Crystal record: SrHfZn6Ge3 (P-6)

The starting structure is that of Gd2Zn6Ge3 (P-62m), with Gd replaced by equal parts of Sr and Hf in one ordered arrangement.

The geometry is from PBEsol (VASP, 500 eV cutoff) under symmetry constraints. Values from the machine-learned potential PET-OMat-S follow a separate relaxation.

Computing times, on virtual CPUs of a shared server
Method | k-points | One run
PBEsol (VASP) | 5×5×8 | 2.8 min on 2 CPUs
PET-OMat-S | n/a | under 1 s on 1 CPU
One run is the wall time to compute the 11-atom cell from scratch, at fixed geometry with those k-points, plus any analysis of its bands, orbitals and charges, which differs between methods.

The density of states is a broadened average over interpolated bands, and can be 20% or more from the value at the Fermi level itself.

The crystal is hexagonal (P-6). Its primitive cell in extended XYZ format, in Å:
11
Lattice="-3.7364 -6.4716 0 7.4727 0 0 0 0 3.9742" pbc="T T T"
Zn 0.811 -1.89 1.987
Zn 6.481 -1.063 0
Zn -2.505 -4.825 1.987
Zn 1.417 -0.327 0
Zn 3.311 -5.081 0
Zn 1.694 -6.229 1.987
Ge 5.769 -2.451 1.987
Ge 2.465 -3.77 1.987
Ge 2.975 -0.25 1.987
Sr 0 -4.314 0
Hf 3.736 -2.157 0

Property | PBEsol | PET-OMat-S
Formation energy (eV/atom) | −0.241 | −0.216
Volume per atom (Å³) | 17.47 | 18.46
Bulk modulus (GPa) | n/a | 70
Density of states within 0.4 eV of E_F (states/eV per atom) | 0.27 | n/a

It has no band gap in PBEsol.

At 0 K, PET-OMat-S finds a vibration that is very soft or unstable.